Monoclinic HfSiC2 from first principles

The starting structure is that of SiC (P3m1), with half of the Si replaced by Hf in one ordered arrangement.

How was it computed?
The geometry is from PBEsol (VASP, 520 eV cutoff) under symmetry constraints. Values from the machine-learned potential PET-OMat-S follow a separate relaxation.

Computing times, on virtual CPUs of a shared server
Method | k-points | One run
PBEsol (VASP) | 7×11×3 | 6.4 min on 8 CPUs
r2SCAN (VASP) | 7×11×3 | 6.6 min on 16 CPUs
PET-OMat-S | n/a | under 1 s on 1 CPU
One run is the wall time to compute the 20-atom cell from scratch, at fixed geometry with those k-points, plus any analysis of its bands, orbitals and charges, which differs between methods.

The formation energy's elemental references include diamond-cubic C.

Where are the atoms?
The crystal is monoclinic (Pm). Its primitive cell in POSCAR format:
HfSiC2
1.0
5.4 0 1.0087
0 3.1902 0
2.3327 0 13.806
C Si Hf
10 5 5
Direct
0.8548 0 0.9295
0.2516 0.5 0.3316
0.2458 0 0.1442
0.2234 0 0.5511
0.3848 0 0.749
0.3949 0.5 0.942
0.7429 0 0.3348
0.778 0.5 0.1132
0.7227 0.5 0.5507
0.8864 0.5 0.7444
0.0077 0 0.793
0.508 0 0.6069
0.5071 0.5 0.8015
0.6831 0.5 0.9894
0.0084 0.5 0.6045
0.001 0 0.4249
0.1151 0 0.0197
0.0042 0.5 0.2263
0.4997 0.5 0.4243
0.5138 0 0.2191

Hf has 6 C at 2.08 to 2.48 Å; Si has 4 C at 1.80 to 1.98 Å.

What does the calculation predict?
Formation energy (eV/atom): PBEsol gives −0.316, PET-OMat-S gives −0.302
Volume per atom (Å³): PBEsol gives 11.52, PET-OMat-S gives 11.79
Bulk modulus (GPa): PET-OMat-S gives 182

It has no band gap in PBEsol.

What is known of its stability?
At 0 K, PET-OMat-S finds no imaginary vibration in a supercell of 40 atoms.